Relaxed structures: MoTiSe2Te2

One point defect at a time was put into MoTiSe2Te2: Te-on-Se antisite (next to 3 Mo); Te-on-Ti antisite. The perfect cell has 24 atoms. Its lattice was held, and the atoms relaxed.

A neutral Te-on-Se antisite (next to 3 Mo) in MoTiSe2Te2 (P3m1), 24-atom cell, relaxed in r2SCAN+D3(BJ) (VASP):
{"group": "P3m1", "cell": {"a": 7.015, "c": 13.375}, "sites": [["Mo", "1a", 0, 0, 0.7527], ["Mo", "3d", 0.0066, 0.5033, 0.7525], ["Se", "1a", 0, 0, 0.3748], ["Se", "3d", 0.1666, 0.3332, 0.8703], ["Se", "3d", 0.5003, 0.0005, 0.3745], ["Te", "1a", 0, 0, 0.12], ["Te", "1c", "2/3", "1/3", 0.6202], ["Te", "1c", "2/3", "1/3", 0.8851], ["Te", "3d", 0.0016, 0.5008, 0.1205], ["Te", "3d", 0.1661, 0.3321, 0.6155], ["Ti", "1c", "2/3", "1/3", 0.2608], ["Ti", "3d", 0.1665, 0.333, 0.2622]]}

A neutral Te-on-Ti antisite in MoTiSe2Te2 (P3m1), 24-atom cell, relaxed in r2SCAN+D3(BJ) (VASP):
24
Lattice="3.5076 -6.0753 0 -7.0152 0 0 0 0 -13.3747" pbc="T T T"
Se -1.767 -3.052 -11.647
Se 1.738 -3.052 -11.647
Se -3.522 -0.017 -11.65
Se -0.014 -0.016 -11.644
Mo -1.764 -5.076 -10.075
Mo 1.735 -5.076 -10.075
Mo -3.522 -2.04 -10.075
Mo -0.014 -2.046 -10.082
Te -1.766 -3.047 -8.257
Te 1.738 -3.047 -8.257
Te -3.522 -0.016 -8.253
Te -0.014 -0.024 -8.273
Se -2.04 -5.013 -5.183
Se 2.011 -5.013 -5.183
Se -0.014 -2.019 -5.018
Se -3.522 -2.15 -4.94
Te -0.014 -5.436 -3.539
Ti -1.73 -3.084 -3.505
Ti 1.701 -3.084 -3.505
Ti -0.014 -0.037 -3.468
Te -0.014 -2.041 -1.561
Te -3.522 -2.289 -1.48
Te -1.944 -5.018 -1.41
Te 1.916 -5.018 -1.41

A neutral Te-on-Ti antisite in MoTiSe2Te2 (P3m1), 24-atom cell, relaxed in rev-vdW-DF2 (VASP):
24
Lattice="3.4945 -6.0527 0 -6.989 0 0 0 0 -13.3674" pbc="T T T"
Se -1.761 -3.042 -11.664
Se 1.733 -3.042 -11.664
Se -3.509 -0.018 -11.665
Se -0.014 -0.017 -11.659
Mo -1.757 -5.058 -10.069
Mo 1.728 -5.058 -10.069
Mo -3.509 -2.033 -10.07
Mo -0.014 -2.042 -10.079
Te -1.759 -3.037 -8.226
Te 1.73 -3.037 -8.226
Te -3.509 -0.017 -8.222
Te -0.014 -0.028 -8.246
Se -2.043 -4.986 -5.216
Se 2.014 -4.986 -5.216
Se -3.509 -2.154 -4.975
Se -0.014 -2.021 -5.027
Te -0.014 -5.462 -3.553
Ti -1.728 -3.079 -3.5
Ti 1.699 -3.079 -3.5
Ti -0.014 -0.033 -3.456
Te -3.509 -2.222 -1.468
Te -0.014 -2.035 -1.54
Te -1.937 -4.987 -1.371
Te 1.908 -4.987 -1.371
